Relaxed structures: GeBi4Te7

One point defect at a time was put into GeBi4Te7: Ge-on-Bi antisite (site 1 of 2); Te vacancy (site 1 of 4); Te vacancy (site 4 of 4). The perfect cell has 36 atoms. Its lattice was held, and the atoms relaxed.

A neutral Ge-on-Bi antisite (site 1 of 2) in GeBi4Te7 (P-3m1), 36-atom cell, relaxed in r2SCAN+rVV10:
{"group": "P31m", "cell": {"a": 7.547, "c": 24.436}, "sites": [["Bi", "1a", 0, 0, 0.3447], ["Bi", "2b", "1/3", "2/3", 0.0837], ["Bi", "2b", "1/3", "2/3", 0.3456], ["Bi", "3c", 0, 0.6636, 0.9183], ["Bi", "3c", 0, 0.6662, 0.6537], ["Ge", "1a", 0, 0, 0.0888], ["Ge", "3c", 0, 0.3327, 0.4995], ["Te", "1a", 0, 0, 0.5672], ["Te", "1a", 0, 0, 0.8469], ["Te", "2b", "1/3", "2/3", 0.5673], ["Te", "2b", "1/3", "2/3", 0.8461], ["Te", "3c", 0, 0.3284, 0.0018], ["Te", "3c", 0, 0.3331, 0.7249], ["Te", "3c", 0, 0.3357, 0.274], ["Te", "3c", 0, 0.6675, 0.4318], ["Te", "3c", 0, 0.6877, 0.1516]]}

A neutral Ge-on-Bi antisite (site 1 of 2) in GeBi4Te7 (P-3m1), 36-atom cell, relaxed in rVV10:
{"group": "P31m", "cell": {"a": 7.721, "c": 24.246}, "sites": [["Bi", "1a", 0, 0, 0.3406], ["Bi", "2b", "1/3", "2/3", 0.086], ["Bi", "2b", "1/3", "2/3", 0.3416], ["Bi", "3c", 0, 0.6635, 0.9166], ["Bi", "3c", 0, 0.6663, 0.6577], ["Ge", "1a", 0, 0, 0.0901], ["Ge", "3c", 0, 0.3332, 0.4995], ["Te", "1a", 0, 0, 0.5693], ["Te", "1a", 0, 0, 0.8437], ["Te", "2b", "1/3", "2/3", 0.5694], ["Te", "2b", "1/3", "2/3", 0.8427], ["Te", "3c", 0, 0.3293, 0.0014], ["Te", "3c", 0, 0.333, 0.7303], ["Te", "3c", 0, 0.3355, 0.2685], ["Te", "3c", 0, 0.6672, 0.4296], ["Te", "3c", 0, 0.6836, 0.1554]]}

A neutral Te vacancy (site 1 of 4) in GeBi4Te7 (P-3m1), 36-atom cell, relaxed in r2SCAN+rVV10:
{"group": "P31m", "cell": {"a": 7.547, "c": 24.436}, "sites": [["Bi", "1a", 0, 0, 0.652], ["Bi", "1a", 0, 0, 0.9216], ["Bi", "2b", "1/3", "2/3", 0.6513], ["Bi", "2b", "1/3", "2/3", 0.917], ["Bi", "3c", 0, 0.3095, 0.0871], ["Bi", "3c", 0, 0.3321, 0.3448], ["Ge", "3c", 0, 0.6637, 0.4983], ["Te", "1a", 0, 0, 0.4303], ["Te", "2b", "1/3", "2/3", 0.1532], ["Te", "2b", "1/3", "2/3", 0.4313], ["Te", "3c", 0, 0.3317, 0.8474], ["Te", "3c", 0, 0.3338, 0.5661], ["Te", "3c", 0, 0.6594, 0.0034], ["Te", "3c", 0, 0.6666, 0.7228], ["Te", "3c", 0, 0.6697, 0.2739]]}

A neutral Te vacancy (site 1 of 4) in GeBi4Te7 (P-3m1), 36-atom cell, relaxed in rVV10:
{"group": "P31m", "cell": {"a": 7.721, "c": 24.246}, "sites": [["Bi", "1a", 0, 0, 0.6564], ["Bi", "1a", 0, 0, 0.9193], ["Bi", "2b", "1/3", "2/3", 0.6558], ["Bi", "2b", "1/3", "2/3", 0.915], ["Bi", "3c", 0, 0.3082, 0.0889], ["Bi", "3c", 0, 0.3325, 0.3408], ["Ge", "3c", 0, 0.6636, 0.4984], ["Te", "1a", 0, 0, 0.4283], ["Te", "2b", "1/3", "2/3", 0.1564], ["Te", "2b", "1/3", "2/3", 0.4293], ["Te", "3c", 0, 0.3318, 0.8436], ["Te", "3c", 0, 0.334, 0.569], ["Te", "3c", 0, 0.6593, 0.0033], ["Te", "3c", 0, 0.6668, 0.7289], ["Te", "3c", 0, 0.6703, 0.2684]]}

A neutral Te vacancy (site 4 of 4) in GeBi4Te7 (P-3m1), 36-atom cell, relaxed in r2SCAN+rVV10:
35
Lattice="6.5359 -3.7735 0 -6.5359 -3.7735 0 0 0 -24.4363" pbc="T T T"
Bi -0.005 -5.61 -22.575
Bi -1.946 -1.15 -22.313
Bi 1.901 -1.133 -22.338
Te -2.205 -6.242 -20.693
Te 2.193 -6.243 -20.687
Te -0.005 -2.545 -20.628
Te -0.003 -7.52 -17.702
Te -2.184 -3.743 -17.698
Te 2.181 -3.743 -17.698
Bi -4.368 -5.008 -15.965
Bi -0.003 -5.032 -15.967
Bi 4.36 -5.01 -15.965
Te -2.18 -6.255 -13.867
Te 2.176 -6.255 -13.868
Te -0.002 -2.484 -13.861
Ge -2.178 -3.771 -12.229
Ge 2.17 -3.77 -12.229
Ge -0.006 -0.006 -12.232
Te -4.359 -5.002 -10.572
Te -0.002 -4.997 -10.571
Te 4.354 -5.002 -10.572
Bi -2.188 -6.275 -8.49
Bi 2.18 -6.275 -8.489
Bi -0.004 -2.512 -8.496
Te -2.18 -3.752 -6.755
Te 2.175 -3.752 -6.755
Te -0.003 -7.523 -6.744
Te -2.233 -1.296 -3.76
Te 2.218 -1.295 -3.759
Te -0.007 -4.995 -3.748
Bi -0.008 -2.639 -1.994
Bi -4.267 -2.488 -2.004
Bi 4.252 -2.489 -2.003
Te -2.173 -3.791 -0.02
Te 2.158 -3.787 -0.019

A neutral Te vacancy (site 4 of 4) in GeBi4Te7 (P-3m1), 36-atom cell, relaxed in rVV10:
35
Lattice="6.6863 -3.8603 0 -6.6863 -3.8603 0 0 0 -24.246" pbc="T T T"
Te -2.211 -3.837 -24.24
Te 2.226 -3.832 -24.24
Bi 0.007 -5.564 -22.289
Bi -4.728 -4.972 -22.183
Bi 4.714 -4.987 -22.159
Te -2.272 -6.364 -20.454
Te 2.288 -6.365 -20.451
Te 0.009 -2.609 -20.441
Te -2.235 -3.854 -17.707
Te 2.223 -3.853 -17.707
Te 6.679 -3.862 -17.725
Bi -0.019 -5.195 -15.953
Bi -2.238 -1.306 -15.95
Bi 2.196 -1.304 -15.951
Te -2.23 -6.413 -13.818
Te 2.232 -6.412 -13.82
Te 0 -2.557 -13.815
Ge -2.26 -3.918 -12.146
Ge 2.193 -3.917 -12.146
Ge -0.036 -0.067 -12.132
Te -4.458 -5.124 -10.428
Te 0 -5.125 -10.428
Te 4.458 -5.125 -10.428
Bi -4.471 -2.596 -8.317
Bi -0.019 -2.611 -8.33
Bi 4.43 -2.595 -8.322
Te -0.007 -7.715 -6.558
Te -2.233 -3.855 -6.552
Te 2.221 -3.854 -6.552
Te -4.423 -5.138 -3.783
Te 0.007 -5.096 -3.78
Te 4.434 -5.139 -3.783
Bi -2.306 -6.371 -2.011
Bi 2.316 -6.371 -2.011
Bi 0.004 -2.647 -2.009
